Zr6CoZn (Pm-3)

This crystal was built from Ta6NiZn (Pm-3; itself made from Zr3Au by substitution) by replacing Ta by Zr, then replacing Ni by Co.

Structure relaxed by PBEsol in the program GPAW. Relaxed separately: the machine-learned potential SevenNet-0.

Computing times, on virtual CPUs of a shared server
Method | k-points | One run
PBEsol (GPAW) | 7×7×7 | 2.6 min on 4 CPUs
SevenNet-0 | n/a | under 1 s on 1 CPU
One run is the wall time to compute the 8-atom cell from scratch, at fixed geometry with those k-points, plus any analysis of its bands, orbitals and charges, which differs between methods.

A machine-learned potential finds that this structure, once disturbed, distorts and gains at least 48 meV per atom. The density of states is a broadened average over interpolated bands, and can be 20% or more from the value at the Fermi level itself. The properties listed below are for a state with no moment on Co.

Cubic, Pm-3 (No. 200), with a = 5.354 Å
Co 1b (1/2, 1/2, 1/2)
Zn 1a (0, 0, 0)
Zr 6f (0, 1/2, 0.255)

Property | PBEsol | SevenNet-0
Formation energy (eV/atom) | −0.056 | −0.023
Volume per atom (Å³) | 19.19 | 20.16
Bulk modulus (GPa) | n/a | 87
Density of states at E_F (states/eV per atom) | 1.40 | n/a

It has no band gap in PBEsol, and the states at the Fermi level are mainly Zr d.

At 0 K, SevenNet-0 finds it unstable, with imaginary vibration at the zone centre (down to 92i cm⁻¹).